Monoclinic Y3Sc3P2As3Sb from first principles

This crystal was built from Sc6P2As3Sb (C2/m) by replacing 50% of the Sc by Y in an ordered pattern.

Structure relaxed by r2SCAN in our DFT code. Relaxed separately: PBEsol (our DFT code) and the machine-learned potential PET-OMat-S.

Computing times, on virtual CPUs of a shared AMD EPYC server
Method | k-points | One run
r2SCAN (our DFT code) | 8×4×8 | 2.1 min on 2 CPUs
PBEsol (our DFT code) | 8×4×8 | 2.6 min on 1 CPU
r2SCAN-L (VASP) | 8×4×8 | not given
r2SCAN+SOC (our DFT code) | 8×4×8 | 4.3 min on 6 CPUs
HSE06 (our DFT code) | 8×4×8 | 1.7 min on 12 CPUs
HISS+SOC (our DFT code) | 8×4×8 | 15 min on 16 CPUs
PET-OMat-S | n/a | under 1 s on 1 CPU
One run is the wall time to compute the 12-atom cell from scratch, at fixed geometry with those k-points, plus any analysis of its bands, orbitals and charges, which differs between methods.

The formation energy's elemental references include orthorhombic P. The density of states is a broadened average over interpolated bands, and can be 20% or more from the value at the Fermi level itself.

The crystal is monoclinic (Cm). Its primitive cell in extended XYZ format, in Å:
12
Lattice="0 4.0126 0 -1.8139 0 7.8537 8.7275 -2.0063 -0.0245" pbc="T T T"
P 4.574 0 5.203
P 2.317 2.006 2.634
Sc 1.915 0 4.553
Sc 2.843 0 0.727
Sc 7.358 0 5.743
Y 5.013 2.006 3.297
Y 4.045 2.006 7.109
Y -0.421 2.006 2.075
As -0.85 0 4.021
As 5.476 0 1.29
As 1.303 2.006 6.502
Sb -1.726 0 7.772

At 0 K, PBEsol finds no imaginary vibration at the zone centre. Its r2SCAN energy of mixing from Sc6P2As3Sb and Y6P2As3Sb in the C2/m structure is +29 meV/atom.

Formation energy (eV/atom): r2SCAN gives −1.618, PBEsol gives −1.421, PET-OMat-S gives −1.382
Volume per atom (Å³): r2SCAN gives 22.90, PBEsol gives 22.01, PET-OMat-S gives 22.93
Bulk modulus (GPa): r2SCAN gives 83, PBEsol gives 85, PET-OMat-S gives 76
Density of states within 0.4 eV of E_F (states/eV per atom): r2SCAN gives 0.11, PBEsol gives 0.16
Shear modulus (GPa): r2SCAN gives 55, PBEsol gives 52, PET-OMat-S gives 46
Debye temperature from elasticity (K): r2SCAN gives 388, PBEsol gives 377, PET-OMat-S gives 359

It has no band gap in r2SCAN. It has none in HSE06 or HISS+SOC either.